Relaxed structures: Co11Cu3

The amount of Au in Co11Cu3 was varied, by putting it in place of one Cu atom (site 1 of 2) in cells of 42 and 28 atoms. In each cell the atoms and the lattice relaxed.

Au substituting for Cu (site 1 of 2) in Co11Cu3 (P-6m2), 11.1% Au, spin-polarized, relaxed in r2SCAN:
{"group": "P31m", "cell": {"a": 4.308, "c": 28.853}, "sites": [["Au", "1a", 0, 0, 0.9262], ["Co", "1a", 0, 0, 0.2177], ["Co", "1a", 0, 0, 0.3582], ["Co", "1a", 0, 0, 0.6402], ["Co", "1a", 0, 0, 0.7819], ["Co", "2b", "1/3", "2/3", 0.2176], ["Co", "2b", "1/3", "2/3", 0.3583], ["Co", "2b", "1/3", "2/3", 0.6408], ["Co", "2b", "1/3", "2/3", 0.7808], ["Co", "3c", 0, 0.6623, 0.8492], ["Co", "3c", 0, 0.6624, 0.0035], ["Co", "3c", 0, 0.6662, 0.5726], ["Co", "3c", 0, 0.6667, 0.288], ["Co", "3c", 0, 0.6668, 0.4263], ["Co", "3c", 0, 0.667, 0.1496], ["Co", "3c", 0, 0.6674, 0.7108], ["Cu", "1a", 0, 0, 0.0762], ["Cu", "1a", 0, 0, 0.4995], ["Cu", "2b", "1/3", "2/3", 0.0766], ["Cu", "2b", "1/3", "2/3", 0.4994], ["Cu", "2b", "1/3", "2/3", 0.9265]]}

Au substituting for Cu (site 1 of 2) in Co11Cu3 (P-6m2), 11.1% Au, spin-polarized, relaxed in PBEsol:
{"group": "P31m", "cell": {"a": 4.283, "c": 28.378}, "sites": [["Au", "1a", 0, 0, 0.9265], ["Co", "1a", 0, 0, 0.2181], ["Co", "1a", 0, 0, 0.3578], ["Co", "1a", 0, 0, 0.6411], ["Co", "1a", 0, 0, 0.7811], ["Co", "2b", "1/3", "2/3", 0.2181], ["Co", "2b", "1/3", "2/3", 0.3578], ["Co", "2b", "1/3", "2/3", 0.6411], ["Co", "2b", "1/3", "2/3", 0.7807], ["Co", "3c", 0, 0.6618, 0.0034], ["Co", "3c", 0, 0.6633, 0.849], ["Co", "3c", 0, 0.6666, 0.5729], ["Co", "3c", 0, 0.6666, 0.2879], ["Co", "3c", 0, 0.6666, 0.426], ["Co", "3c", 0, 0.6669, 0.7109], ["Co", "3c", 0, 0.6669, 0.1498], ["Cu", "1a", 0, 0, 0.076], ["Cu", "1a", 0, 0, 0.4994], ["Cu", "2b", "1/3", "2/3", 0.0764], ["Cu", "2b", "1/3", "2/3", 0.4994], ["Cu", "2b", "1/3", "2/3", 0.9265]]}

Au substituting for Cu (site 1 of 2) in Co11Cu3 (P-6m2), 16.7% Au, spin-polarized, relaxed in r2SCAN:
28
Lattice="2.5048 0 0 -1.2524 2.1692 0 0 0 57.6371" pbc="T T T"
Cu 1.252 0.723 2.082
Co 0 1.446 4.187
Co 1.252 0.723 6.14
Co 0 1.446 8.159
Co 1.252 0.723 10.177
Co 0 1.446 12.129
Cu 1.252 0.723 14.233
Co 0 1.446 16.338
Co 1.252 0.723 18.288
Co 0 1.446 20.306
Co 1.252 0.723 22.324
Co 0 1.446 24.274
Au 1.252 0.723 26.694
Co 0 1.446 29.117
Cu 1.252 0.723 31.21
Co 0 1.446 33.314
Co 1.252 0.723 35.267
Co 0 1.446 37.286
Co 1.252 0.723 39.304
Co 0 1.446 41.255
Cu 1.252 0.723 43.36
Co 0 1.446 45.464
Co 1.252 0.723 47.415
Co 0 1.446 49.433
Co 1.252 0.723 51.451
Co 0 1.446 53.405
Cu 1.252 0.723 55.51
Co 0 1.446 57.615

Au substituting for Cu (site 1 of 2) in Co11Cu3 (P-6m2), 16.7% Au, spin-polarized, relaxed in PBEsol:
28
Lattice="2.4901 0 0 -1.2451 2.1565 0 0 0 56.6672" pbc="T T T"
Cu 1.245 0.719 2.039
Co 0 1.438 4.115
Co 1.245 0.719 6.044
Co 0 1.438 8.017
Co 1.245 0.719 9.99
Co 0 1.438 11.918
Cu 1.245 0.719 13.992
Co 0 1.438 16.067
Co 1.245 0.719 17.994
Co 0 1.438 19.967
Co 1.245 0.719 21.94
Co 0 1.438 23.861
Au 1.245 0.719 26.248
Co 0 1.438 28.626
Cu 1.245 0.719 30.677
Co 0 1.438 32.755
Co 1.245 0.719 34.684
Co 0 1.438 36.658
Co 1.245 0.719 38.63
Co 0 1.438 40.558
Cu 1.245 0.719 42.632
Co 0 1.438 44.706
Co 1.245 0.719 46.634
Co 0 1.438 48.606
Co 1.245 0.719 50.58
Co 0 1.438 52.509
Cu 1.245 0.719 54.585
Co 0 1.438 56.646
